Relaxed structures: BaCu2As2

In BaCu2As2, one Cu atom in 10 was replaced by Al, Co or Pd. All runs used one cell of 25 atoms, in which the atoms and the lattice relaxed.

Al substituting for Cu in BaCu2As2 (I4/mmm), 1 in 10, relaxed in PBEsol:
{"group": "I-4", "cell": {"a": 9.233, "c": 11.867}, "sites": [["Al", "2b", 0, 0, 0.5], ["As", "4f", 0, 0.5, 0.11], ["As", "8g", 0.0971, 0.7971, 0.8956], ["As", "8g", 0.1, 0.7995, 0.6174], ["Ba", "2d", 0, 0.5, 0.75], ["Ba", "8g", 0.1001, 0.7981, 0.2431], ["Cu", "2a", 0, 0, 0], ["Cu", "8g", 0.0967, 0.2972, 0.4996], ["Cu", "8g", 0.1067, 0.3031, 0.003]]}

Pd substituting for Cu in BaCu2As2 (I4/mmm), 1 in 10, relaxed in PBEsol:
{"group": "I-4", "cell": {"a": 9.401, "c": 11.282}, "sites": [["As", "4f", 0, 0.5, 0.1138], ["As", "8g", 0.1026, 0.8008, 0.8865], ["As", "8g", 0.1032, 0.7929, 0.6098], ["Ba", "2d", 0, 0.5, 0.75], ["Ba", "8g", 0.0993, 0.8014, 0.2511], ["Cu", "2a", 0, 0, 0], ["Cu", "8g", 0.093, 0.2977, 0.001], ["Cu", "8g", 0.1009, 0.3009, 0.4995], ["Pd", "2b", 0, 0, 0.5]]}
